Relaxed structures: InAlP2

Biaxial strain was applied to InAlP2 in the (11-20) plane. Positive strain is tensile. The atoms and the rest of the lattice relaxed, so that the only stress is the imposed one.

InAlP2 (P3m1), -2% biaxial strain in the (11-20) plane, relaxed in PBEsol (VASP):
{"group": "Cm", "cell": {"a": 6.788, "b": 4.065, "c": 6.454, "beta": 90.0}, "sites": [["Al", "2a", 0.4978, 0.5, 0.4969], ["In", "2a", 0.1681, 0.5, 0.002], ["P", "2a", 0.0069, 0, 0.8592], ["P", "2a", 0.1605, 0.5, 0.3919]]}

InAlP2 (P3m1), -1% biaxial strain in the (11-20) plane, relaxed in PBEsol (VASP):
{"group": "Cm", "cell": {"a": 6.858, "b": 4.03, "c": 6.52, "beta": 90.0}, "sites": [["Al", "2a", 0.4992, 0.5, 0.4979], ["In", "2a", 0.1671, 0.5, 0.0026], ["P", "2a", 0.0031, 0, 0.8586], ["P", "2a", 0.164, 0.5, 0.3908]]}

InAlP2 (P3m1), +1% biaxial strain in the (11-20) plane, relaxed in PBEsol (VASP):
{"group": "Cm", "cell": {"a": 6.996, "b": 3.971, "c": 6.652, "beta": 90.0}, "sites": [["Al", "2a", 0.4995, 0.5, 0.5002], ["In", "2a", 0.3335, 0, 0.9964], ["P", "2a", 0.0025, 0, 0.1424], ["P", "2a", 0.3312, 0, 0.6109]]}

InAlP2 (P3m1), +2% biaxial strain in the (11-20) plane, relaxed in PBEsol (VASP):
{"group": "Cm", "cell": {"a": 7.065, "b": 3.946, "c": 6.718, "beta": 90.0}, "sites": [["Al", "2a", 0.4992, 0.5, 0.4994], ["In", "2a", 0.3334, 0, 0.9962], ["P", "2a", 0.0045, 0, 0.1428], ["P", "2a", 0.3296, 0, 0.6116]]}

InAlP2 (P3m1), +2% biaxial strain in the (11-20) plane, other dimensions held, relaxed in PBEsol (VASP):
{"group": "Cm", "cell": {"a": 7.065, "b": 3.999, "c": 6.718, "beta": 90.0}, "sites": [["Al", "2a", 0.4995, 0.5, 0.4997], ["In", "2a", 0.3334, 0, 0.997], ["P", "2a", 0.0027, 0, 0.1421], ["P", "2a", 0.3311, 0, 0.6112]]}
